Relaxed structures: Cu5AgP

Shear strain was applied to Cu5AgP between [110] and [001]. The strain is the decrease of the right angle between them, in hundredths of a radian. Only the atoms relaxed in the strained cells.

Cu5AgP (P4/mmm), relaxed in r2SCAN (VASP):
{"group": "P4/mmm", "cell": {"a": 3.86, "c": 6.211}, "sites": [["Ag", "1c", 0.5, 0.5, 0], ["Cu", "1a", 0, 0, 0], ["Cu", "4i", 0, 0.5, 0.2915], ["P", "1b", 0, 0, 0.5]]}

Cu5AgP (P4/mmm), relaxed in PBEsol (GPAW):
{"group": "P4/mmm", "cell": {"a": 3.841, "c": 6.207}, "sites": [["Ag", "1c", 0.5, 0.5, 0], ["Cu", "1a", 0, 0, 0], ["Cu", "4i", 0, 0.5, 0.2909], ["P", "1b", 0, 0, 0.5]]}

Cu5AgP (P4/mmm), relaxed in optB88-vdW (VASP):
{"group": "P4/mmm", "cell": {"a": 3.904, "c": 6.3}, "sites": [["Ag", "1c", 0.5, 0.5, 0], ["Cu", "1a", 0, 0, 0], ["Cu", "4i", 0, 0.5, 0.2903], ["P", "1b", 0, 0, 0.5]]}

Cu5AgP (P4/mmm), relaxed in SOGGA (VASP):
{"group": "P4/mmm", "cell": {"a": 3.812, "c": 6.167}, "sites": [["Ag", "1c", 0.5, 0.5, 0], ["Cu", "1a", 0, 0, 0], ["Cu", "4i", 0, 0.5, 0.2918], ["P", "1b", 0, 0, 0.5]]}

Cu5AgP (P4/mmm), relaxed in MS2 (VASP):
{"group": "P4/mmm", "cell": {"a": 3.797, "c": 6.24}, "sites": [["Ag", "1c", 0.5, 0.5, 0], ["Cu", "1a", 0, 0, 0], ["Cu", "4i", 0, 0.5, 0.291], ["P", "1b", 0, 0, 0.5]]}

Cu5AgP (P4/mmm), relaxed in LDA (SIESTA):
{"group": "P4/mmm", "cell": {"a": 3.79, "c": 6.099}, "sites": [["Ag", "1c", 0.5, 0.5, 0], ["Cu", "1a", 0, 0, 0], ["Cu", "4i", 0, 0.5, 0.2887], ["P", "1b", 0, 0, 0.5]]}

Cu5AgP (P4/mmm), +2.25% shear strain between [110] and [001], relaxed in r2SCAN (VASP):
{"group": "C2/m", "cell": {"a": 5.46, "b": 5.46, "c": 6.211, "beta": 91.29}, "sites": [["Ag", "2b", 0, 0.5, 0], ["Cu", "2a", 0, 0, 0], ["Cu", "8j", 0.2483, 0.2541, 0.7084], ["P", "2c", 0, 0, 0.5]]}

Cu5AgP (P4/mmm), +2.25% shear strain between [110] and [001], relaxed in PBEsol (GPAW):
{"group": "C2/m", "cell": {"a": 5.432, "b": 5.431, "c": 6.207, "beta": 91.29}, "sites": [["Ag", "2b", 0, 0.5, 0], ["Cu", "2a", 0, 0, 0], ["Cu", "8j", 0.2486, 0.2534, 0.709], ["P", "2c", 0, 0, 0.5]]}

Cu5AgP (P4/mmm), +2.25% shear strain between [110] and [001], relaxed in LDA (SIESTA):
{"group": "C2/m", "cell": {"a": 5.36, "b": 5.359, "c": 6.1, "beta": 91.29}, "sites": [["Ag", "2b", 0, 0.5, 0], ["Cu", "2a", 0, 0, 0], ["Cu", "8j", 0.2481, 0.2534, 0.7112], ["P", "2c", 0, 0, 0.5]]}

Cu5AgP (P4/mmm), +4.5% shear strain between [110] and [001], relaxed in r2SCAN (VASP):
{"group": "C2/m", "cell": {"a": 5.461, "b": 5.46, "c": 6.213, "beta": 92.58}, "sites": [["Ag", "2b", 0, 0.5, 0], ["Cu", "2a", 0, 0, 0], ["Cu", "8j", 0.2474, 0.2573, 0.708], ["P", "2c", 0, 0, 0.5]]}

Cu5AgP (P4/mmm), +4.5% shear strain between [110] and [001], relaxed in PBEsol (GPAW):
{"group": "C2/m", "cell": {"a": 5.433, "b": 5.431, "c": 6.208, "beta": 92.58}, "sites": [["Ag", "2b", 0, 0.5, 0], ["Cu", "2a", 0, 0, 0], ["Cu", "8j", 0.2472, 0.2568, 0.7088], ["P", "2c", 0, 0, 0.5]]}

Cu5AgP (P4/mmm), +4.5% shear strain between [110] and [001], relaxed in LDA (SIESTA):
{"group": "C2/m", "cell": {"a": 5.361, "b": 5.359, "c": 6.101, "beta": 92.58}, "sites": [["Ag", "2b", 0, 0.5, 0], ["Cu", "2a", 0, 0, 0], ["Cu", "8j", 0.2459, 0.2571, 0.7109], ["P", "2c", 0, 0, 0.5]]}

Cu5AgP (P4/mmm), +6.75% shear strain between [110] and [001], relaxed in r2SCAN (VASP):
{"group": "C2/m", "cell": {"a": 5.463, "b": 5.46, "c": 6.215, "beta": 93.87}, "sites": [["Ag", "2b", 0, 0.5, 0], ["Cu", "2a", 0, 0, 0], ["Cu", "8j", 0.2461, 0.2604, 0.7074], ["P", "2c", 0, 0, 0.5]]}

Cu5AgP (P4/mmm), +6.75% shear strain between [110] and [001], relaxed in PBEsol (GPAW):
{"group": "C2/m", "cell": {"a": 5.435, "b": 5.431, "c": 6.21, "beta": 93.87}, "sites": [["Ag", "2b", 0, 0.5, 0], ["Cu", "2a", 0, 0, 0], ["Cu", "8j", 0.2459, 0.26, 0.7083], ["P", "2c", 0, 0, 0.5]]}

Cu5AgP (P4/mmm), +6.75% shear strain between [110] and [001], relaxed in optB88-vdW (VASP):
{"group": "C2/m", "cell": {"a": 5.525, "b": 5.521, "c": 6.303, "beta": 93.87}, "sites": [["Ag", "2b", 0, 0.5, 0], ["Cu", "2a", 0, 0, 0], ["Cu", "8j", 0.2456, 0.2607, 0.7087], ["P", "2c", 0, 0, 0.5]]}

Cu5AgP (P4/mmm), +6.75% shear strain between [110] and [001], relaxed in SOGGA (VASP):
{"group": "C2/m", "cell": {"a": 5.395, "b": 5.392, "c": 6.17, "beta": 93.87}, "sites": [["Ag", "2b", 0, 0.5, 0], ["Cu", "2a", 0, 0, 0], ["Cu", "8j", 0.2459, 0.2597, 0.7074], ["P", "2c", 0, 0, 0.5]]}

Cu5AgP (P4/mmm), +6.75% shear strain between [110] and [001], relaxed in MS2 (VASP):
{"group": "C2/m", "cell": {"a": 5.373, "b": 5.37, "c": 6.242, "beta": 93.87}, "sites": [["Ag", "2b", 0, 0.5, 0], ["Cu", "2a", 0, 0, 0], ["Cu", "8j", 0.2488, 0.2595, 0.7084], ["P", "2c", 0, 0, 0.5]]}

Cu5AgP (P4/mmm), +6.75% shear strain between [110] and [001], relaxed in LDA (SIESTA):
{"group": "C2/m", "cell": {"a": 5.362, "b": 5.359, "c": 6.103, "beta": 93.87}, "sites": [["Ag", "2b", 0, 0.5, 0], ["Cu", "2a", 0, 0, 0], ["Cu", "8j", 0.2442, 0.2602, 0.7103], ["P", "2c", 0, 0, 0.5]]}
